Relaxed structures: YSc4InN6

In YSc4InN6, every In atom was replaced by Al or Ga. Each began in the structure of YSc4InN6, and the atoms and the lattice relaxed within its symmetry.

YSc4GaN6 (C2), held on the lattice of YSc4InN6, relaxed in PBE:
{"group": "C2", "cell": {"a": 5.652, "b": 9.782, "c": 5.663, "beta": 109.46}, "sites": [["Ga", "2b", 0, 0.8347, 0.5], ["N", "4c", 0.2413, 0.001, 0.7544], ["N", "4c", 0.2426, 0.1712, 0.245], ["N", "4c", 0.2446, 0.8286, 0.2417], ["Sc", "2a", 0, 0.3302, 0], ["Sc", "2a", 0, 0.67, 0], ["Sc", "2a", 0, 0.9983, 0], ["Sc", "2b", 0, 0.1653, 0.5], ["Y", "2b", 0, 0.5, 0.5]]}
